MgRh2S4 (Fd-3m)

This crystal was derived from MnRh2S4 (Fd-3m) by replacing Mn by Mg.

We optimised the atoms and lattice with plane-wave r2SCAN in VASP, keeping the symmetry. We then ran G0W0@HSE06 (VASP) on the result. For comparison we relaxed it with PBEsol (VASP).

Computing times, on virtual CPUs of a shared Intel Xeon server
Method | k-points | One run
r2SCAN (VASP) | 5×5×5 | not given
PBEsol (VASP) | 5×5×5 | not given
MS2 (GPAW) | 5×5×5 | 15 min on 2 CPUs
HSE06 (VASP) | 3×3×3 | not given
DD-r2SCANH (VASP) | 3×3×3 | not given
G0W0@HSE06 (VASP) | 2×2×2 | not given
evGW0@r2SCAN (VASP) | 2×2×2 | not given
PBEsol+DMFT (w2dynamics) | 6×6×6 | not given
One run is the wall time to compute the 14-atom cell from scratch, at fixed geometry with those k-points, plus any analysis of its bands, orbitals and charges, which differs between methods. One run of DD-r2SCANH (VASP) leaves out the run for its permittivity. DMFT's k-points and times are for primitive cells, which can have fewer atoms, and one run covers its bands and all the iterations of its loop.

The G0W0@HSE06 gap is rough, as its basis and k-mesh aren't fully converged. The formation energy's elemental references include the S8 molecule.

The crystal is cubic (Fd-3m). Its primitive cell in fractional coordinates:
a, b, c = 7.148, 7.148, 7.148 Å; α, β, γ = 60°, 60°, 60°
S 0.8903 0.8903 0.8903
S 0.3597 0.3597 0.3597
S 0.9208 0.3597 0.3597
S 0.3292 0.8903 0.8903
S 0.8903 0.8903 0.3292
S 0.3597 0.3597 0.9208
S 0.3597 0.9208 0.3597
S 0.8903 0.3292 0.8903
Mg 0.75 0.75 0.75
Mg 0.5 0.5 0.5
Rh 0.125 0.125 0.125
Rh 0.625 0.125 0.125
Rh 0.125 0.125 0.625
Rh 0.125 0.625 0.125

Property | Method and value
Band gap (eV) | r2SCAN gives 1.23, G0W0@HSE06 gives 2.10, PBEsol gives 0.88
Formation energy (eV/atom) | r2SCAN gives −0.901, PBEsol gives −0.784
Volume per atom (Å³) | r2SCAN gives 18.45, PBEsol gives 18.12
Bulk modulus (GPa) | r2SCAN gives 108, PBEsol gives 109

In r2SCAN the gap is nearly direct; the valence edge is mainly Rh d and S p; the conduction edge is mainly Rh d. The self-consistent evGW0@r2SCAN in the program VASP gives a band gap of 1.71 eV. VdW-DF2 in the program VASP disagrees on the volume per atom, giving 20.06 Å³. Dynamical mean-field theory (PBEsol+DMFT in w2dynamics; U = 4.5 eV and J = 0.67 eV on Rh d; a static U of 3 eV on S p) describes the paramagnet at 600 K. Such results depend on U and J, and a gap is typically 0.6 eV off. The paramagnet is an insulator, whose states are 46% Rh d just below the gap and 48% just above. It has a gap of about 1.3 eV and no large unscreened d moment.

At 0 K, vdW-DF2 in the program VASP finds no imaginary vibration at the zone centre.